Crystal record: Sn4P5N3 (R3)

Sn4P5N3 was built from SnN2 (Pa-3) by replacing 62.5% of the N by P in an ordered pattern.

Method
We optimised the atoms and lattice with plane-wave r2SCAN in VASP, keeping the symmetry. We then ran the hybrid HSE06 (VASP) on the result. For comparison we relaxed it with PBEsol (VASP) and the machine-learned potential MACE-MPA-0.

Computing times, on virtual CPUs of a shared Intel Xeon server
Method | k-points | One run
r2SCAN (VASP) | 6×6×6 | not given
r2SCAN (GPAW) | 6×6×6 | 5.5 min on 8 CPUs
PBEsol (VASP) | 6×6×6 | not given
r2SCAN+rVV10 (VASP) | 6×6×6 | not given
HSE06 (VASP) | 6×6×6 | not given
MACE-MPA-0 | n/a | under 1 s on 1 CPU
One run is the wall time to compute the 12-atom cell from scratch, at fixed geometry with those k-points, plus any analysis of its bands, orbitals and charges, which differs between methods. HSE06 (VASP) takes its exact exchange from every second k-point along each axis.

The formation energy's elemental references include orthorhombic P. HSE06 tends to make a metal's bands too wide and its moments too large, so a GGA is often nearer to measurement. The density of states is a broadened average over interpolated bands, and can be 20% or more from the value at the Fermi level itself.

Structure
Trigonal, R3 (No. 146, hexagonal axes), with a = 8.374 Å, c = 10.051 Å
P 9b (0.2821, 0.0536, 0.1374), 3a (0, 0, 0.6104), 3a (0, 0, 0.4022)
N 9b (0.3902, 0.2773, 0.1937)
Sn 9b (0.0007, 0.5338, 0.0036), 3a (0, 0, 0.9834)

Properties
Property | r2SCAN | HSE06 | PBEsol | MACE-MPA-0
Formation energy (eV/atom) | 0.167 | n/a | 0.121 | 0.181
Volume per atom (Å³) | 16.96 | n/a | 16.79 | 18.69
Bulk modulus (GPa) | n/a | n/a | n/a | 33
Density of states within 0.4 eV of E_F (states/eV per atom) | 0.18 | 0.11 | 0.25 | n/a

It has no band gap in r2SCAN. It has none in HSE06 either.

Stability
At 0 K, MACE-MPA-0 finds no imaginary vibration at the zone centre. In r2SCAN it is unstable against its elements.